Relaxed structures: MgZn4O5

In MgZn4O5, one O atom in 15 (site 1 of 5) was replaced by N or F. All runs used one cell of 30 atoms, in which the atoms and the lattice relaxed.

N substituting for O (site 1 of 5) in MgZn4O5 (Cm), 1 in 15, spin-polarized, relaxed in PBEsol (GPAW):
30
Lattice="5.3484 4.846 -0.0162 -5.3484 4.846 0.0162 -3.9105 0 6.8465" pbc="T T T"
Zn -0.018 3.231 0.008
O 1.92 3.231 0.346
O 1.932 6.452 0.343
O -3.417 4.855 0.359
Zn -2.916 3.231 1.37
Zn 2.447 4.842 1.361
Zn -2.901 6.465 1.377
O -0.966 0.016 1.714
O -0.981 3.231 1.722
O -0.966 6.445 1.714
Mg -0.488 1.624 2.737
Mg -0.488 4.838 2.737
Mg -0.486 8.077 2.702
O -3.897 3.231 3.085
O 1.464 4.842 3.067
O -3.885 6.466 3.083
Zn -3.411 1.615 4.114
Zn -3.411 4.846 4.114
Zn -3.407 8.077 4.158
O -1.445 8.077 4.426
O -1.478 1.618 4.451
O -1.478 4.843 4.451
Zn -0.96 3.231 5.498
Zn -6.356 4.845 5.49
Zn -1.008 6.463 5.474
O -4.403 1.627 5.823
O -4.403 4.834 5.823
N -4.4 8.077 5.813
Zn 1.412 4.819 6.797
Zn -3.936 6.488 6.813

F substituting for O (site 1 of 5) in MgZn4O5 (Cm), 1 in 15, relaxed in PBEsol (GPAW):
30
Lattice="5.3773 4.8783 -0.0146 -5.3773 4.8783 0.0146 -3.9295 0 6.9007" pbc="T T T"
Zn -0.033 3.252 0.009
Zn 0.035 0.146 0.086
Zn 0.035 6.358 0.086
O 1.957 6.516 0.34
O 1.943 3.252 0.365
O -3.421 4.867 0.354
Zn -2.919 3.252 1.399
Zn 2.458 4.889 1.367
Zn -2.919 6.494 1.381
O -0.975 3.252 1.74
O -0.975 6.508 1.739
O -6.352 4.875 1.754
Mg -0.467 8.131 2.745
Mg -0.504 1.633 2.758
Mg -0.504 4.872 2.758
O -3.907 3.252 3.114
O 1.448 4.883 3.092
O -3.929 6.499 3.107
Zn -3.334 8.131 3.98
Zn -3.428 1.624 4.135
Zn -3.428 4.88 4.135
O -1.469 1.62 4.481
O -1.469 4.884 4.481
O -1.461 8.131 4.468
Zn -1.205 3.252 5.496
Zn -6.383 4.872 5.532
Zn -1.006 6.51 5.518
O -4.422 1.629 5.855
O -4.422 4.876 5.855
F -4.419 8.131 5.869
